Crystal record: Ir7NiSn3Ge (Cm)

Ir7NiSn3Ge was built from Co7NiGe4 (C2/m; itself made from Co2Ge by substitution) by replacing Co by Ir, then replacing 75% of the Ge by Sn in an ordered pattern.

Method
The geometry is from r2SCAN (500 eV cutoff) under symmetry constraints. Single-point runs followed with the hybrid HSE06. Values from PBEsol follow a separate relaxation.

Computing times, on virtual CPUs of a shared AMD EPYC server
Method | k-points | One run
r2SCAN | 8×8×8 | 3.3 min on 2 CPUs
PBEsol | 8×8×8 | 2.3 min on 2 CPUs
r2SCAN (second run) | 8×8×8 | 2.5 min on 2 CPUs
HSE06 | 8×8×8 | 3.9 min on 16 CPUs
HSEsol | 8×8×8 | 3 min on 16 CPUs
One run is the wall time to compute the 12-atom cell from scratch, at fixed geometry with those k-points, plus any analysis of its bands, orbitals and charges, which differs between methods.

The properties listed below are for a state with no moment on Ni. HSE06 tends to make a metal's bands too wide and its moments too large, so a GGA is often nearer to measurement. The density of states is a broadened average over interpolated bands, and can be 20% or more from the value at the Fermi level itself.

Structure
The crystal is monoclinic, Cm (No. 8), with a = 12.236 Å, b = 4.019 Å, c = 8.608 Å, β = 118.9°. Its sites are Ir 2a (0.4328, 0, 0.753), 2a (0.7535, 0, 0.721), 2a (0.0033, 0, 0.002), 2a (0.5803, 0, 0.254), 2a (0.8909, 0, 0.217), 2a (0.2466, 0, 0.270), 2a (0.1034, 0, 0.784); Ni 2a (0.4985, 0, 0.501); Sn 2a (0.8551, 0, 0.505), 2a (0.1399, 0, 0.491), 2a (0.3428, 0, 0.989); Ge 2a (0.6527, 0, 0.012).

Properties
Formation energy (eV/atom): r2SCAN gives −0.006, PBEsol gives −0.023
Volume per atom (Å³): r2SCAN gives 15.44, PBEsol gives 15.26
Density of states within 0.4 eV of E_F (states/eV per atom): r2SCAN gives 0.56, HSE06 gives 0.39, PBEsol gives 0.61

It has no band gap in r2SCAN, and the states at the Fermi level are mainly Ir d. It has none in HSE06 or HSEsol either.

Stability
At 0 K, the machine-learned potential SevenNet-l3i5 finds no imaginary vibration in a supercell of 48 atoms. Its r2SCAN energy of mixing from Ir7NiGe4 and Ir7NiSn4 in the C2/m structure is +21 meV/atom.